Relaxed structures: Sn3GeO8

A uniaxial stress strained Sn3GeO8 along [100]. Positive strain is tensile. Indices refer to the conventional cell of the ordered crystal (C2/m). On the tetragonal axes of the simpler crystal in which Ge and Sn aren't told apart, [100] is of the type <100>. The atoms and the rest of the lattice relaxed, so that the only stress is the imposed one.

Sn3GeO8 (C2/m), -1.5% uniaxial strain along [100], relaxed in PBE (VASP):
{"group": "C2/m", "cell": {"a": 9.297, "b": 6.341, "c": 4.805, "beta": 90.26}, "sites": [["Ge", "2a", 0, 0, 0], ["O", "4i", 0.1431, 0.5, 0.3257], ["O", "4i", 0.1503, 0, 0.2883], ["O", "8j", 0.0964, 0.2329, 0.818], ["Sn", "2b", 0, 0.5, 0], ["Sn", "4f", 0.25, 0.25, 0.5]]}

Sn3GeO8 (C2/m), -3% uniaxial strain along [100], relaxed in PBE (VASP):
{"group": "C2/m", "cell": {"a": 9.156, "b": 6.354, "c": 4.843, "beta": 90.28}, "sites": [["Ge", "2a", 0, 0, 0], ["O", "4i", 0.1412, 0.5, 0.3287], ["O", "4i", 0.149, 0, 0.2906], ["O", "8j", 0.0982, 0.2328, 0.8209], ["Sn", "2b", 0, 0.5, 0], ["Sn", "4f", 0.25, 0.25, 0.5]]}

Sn3GeO8 (C2/m), -4.5% uniaxial strain along [100], relaxed in PBE (VASP):
{"group": "C2/m", "cell": {"a": 9.014, "b": 6.367, "c": 4.882, "beta": 90.3}, "sites": [["Ge", "2a", 0, 0, 0], ["O", "4i", 0.1394, 0.5, 0.3312], ["O", "4i", 0.1479, 0, 0.2926], ["O", "8j", 0.0999, 0.2327, 0.8235], ["Sn", "2b", 0, 0.5, 0], ["Sn", "4f", 0.25, 0.25, 0.5]]}

Sn3GeO8 (C2/m), -4.5% uniaxial strain along [100], other dimensions held, relaxed in PBE (VASP):
{"group": "C2/m", "cell": {"a": 9.014, "b": 6.328, "c": 4.767, "beta": 90.22}, "sites": [["Ge", "2a", 0, 0, 0], ["O", "4i", 0.1386, 0.5, 0.3331], ["O", "4i", 0.1467, 0, 0.2926], ["O", "8j", 0.1004, 0.2327, 0.8239], ["Sn", "2b", 0, 0.5, 0], ["Sn", "4f", 0.25, 0.25, 0.5]]}
